Relaxed structures: InAlAsBi

Biaxial strain was applied to InAlAsBi in the (100) plane. Positive strain is tensile. Indices refer to the conventional cell of the ordered crystal (Pmm2). The atoms and the rest of the lattice relaxed, so that the only stress is the imposed one.

InAlAsBi (Pmm2), -1% biaxial strain in the (100) plane, relaxed in PBEsol (VASP):
{"group": "Pmm2", "cell": {"a": 4.369, "b": 4.374, "c": 6.16}, "sites": [["Al", "1a", 0, 0, 0.0252], ["As", "1b", 0, 0.5, 0.2308], ["Bi", "1c", 0.5, 0, 0.7685], ["In", "1d", 0.5, 0.5, 0.4755]]}

InAlAsBi (Pmm2), -2% biaxial strain in the (100) plane, relaxed in PBEsol (VASP):
{"group": "Pmm2", "cell": {"a": 4.324, "b": 4.411, "c": 6.098}, "sites": [["Al", "1a", 0, 0, 0.0272], ["As", "1b", 0, 0.5, 0.2287], ["Bi", "1c", 0.5, 0, 0.767], ["In", "1d", 0.5, 0.5, 0.4771]]}

InAlAsBi (Pmm2), -3% biaxial strain in the (100) plane, relaxed in PBEsol (VASP):
{"group": "Pmm2", "cell": {"a": 4.28, "b": 4.449, "c": 6.036}, "sites": [["Al", "1a", 0, 0, 0.0294], ["As", "1b", 0, 0.5, 0.2263], ["Bi", "1c", 0.5, 0, 0.7655], ["In", "1d", 0.5, 0.5, 0.4787]]}

InAlAsBi (Pmm2), -3% biaxial strain in the (100) plane, other dimensions held, relaxed in PBEsol (VASP):
{"group": "Pmm2", "cell": {"a": 4.28, "b": 4.342, "c": 6.036}, "sites": [["Al", "1a", 0, 0, 0.0273], ["As", "1b", 0, 0.5, 0.2285], ["Bi", "1c", 0.5, 0, 0.768], ["In", "1d", 0.5, 0.5, 0.4762]]}
